Relaxed structures: ZnV2O4

In ZnV2O4, one V atom in 8 was replaced by Mg, Pb or Bi. All runs used one cell of 28 atoms, in which the atoms and the lattice relaxed.

Mg substituting for V in ZnV2O4 (I41/amd), 1 in 8, spin-polarized, relaxed in PBEsol:
{"group": "P2/m", "cell": {"a": 5.894, "b": 5.795, "c": 8.35, "beta": 91.12}, "sites": [["Mg", "1d", 0.5, 0, 0], ["O", "2m", 0.0157, 0, 0.2435], ["O", "2m", 0.4591, 0, 0.2473], ["O", "2n", 0.0065, 0.5, 0.2593], ["O", "2n", 0.4814, 0.5, 0.2594], ["O", "4o", 0.2403, 0.2324, 0.0159], ["O", "4o", 0.2495, 0.2696, 0.4932], ["V", "1a", 0, 0, 0], ["V", "1f", 0, 0.5, 0.5], ["V", "1h", 0.5, 0.5, 0.5], ["V", "4o", 0.2413, 0.2601, 0.2539], ["Zn", "2m", 0.2596, 0, 0.6322], ["Zn", "2n", 0.2596, 0.5, 0.8824]]}

Pb substituting for V in ZnV2O4 (I41/amd), 1 in 8, spin-polarized, relaxed in PBEsol:
{"group": "P2/m", "cell": {"a": 6.138, "b": 5.701, "c": 8.404, "beta": 95.07}, "sites": [["O", "2m", 0.0169, 0, 0.2433], ["O", "2m", 0.4447, 0, 0.2809], ["O", "2n", 0.0029, 0.5, 0.2674], ["O", "2n", 0.4947, 0.5, 0.2546], ["O", "4o", 0.2097, 0.2564, 0.0403], ["O", "4o", 0.25, 0.2728, 0.5013], ["Pb", "1d", 0.5, 0, 0], ["V", "1a", 0, 0, 0], ["V", "1f", 0, 0.5, 0.5], ["V", "1h", 0.5, 0.5, 0.5], ["V", "4o", 0.249, 0.2811, 0.2713], ["Zn", "2m", 0.2451, 0, 0.6414], ["Zn", "2n", 0.2556, 0.5, 0.8832]]}

Bi substituting for V in ZnV2O4 (I41/amd), 1 in 8, spin-polarized, relaxed in PBEsol:
{"group": "P2/m", "cell": {"a": 6.034, "b": 5.841, "c": 8.487, "beta": 93.19}, "sites": [["Bi", "1d", 0.5, 0, 0], ["O", "2m", 0.0123, 0, 0.2433], ["O", "2m", 0.4465, 0, 0.2688], ["O", "2n", 0.0004, 0.5, 0.2651], ["O", "2n", 0.4799, 0.5, 0.2597], ["O", "4o", 0.2203, 0.254, 0.0286], ["O", "4o", 0.2472, 0.2729, 0.4987], ["V", "1a", 0, 0, 0], ["V", "1f", 0, 0.5, 0.5], ["V", "1h", 0.5, 0.5, 0.5], ["V", "4o", 0.2358, 0.2684, 0.2646], ["Zn", "2m", 0.2502, 0, 0.6288], ["Zn", "2n", 0.2618, 0.5, 0.8777]]}
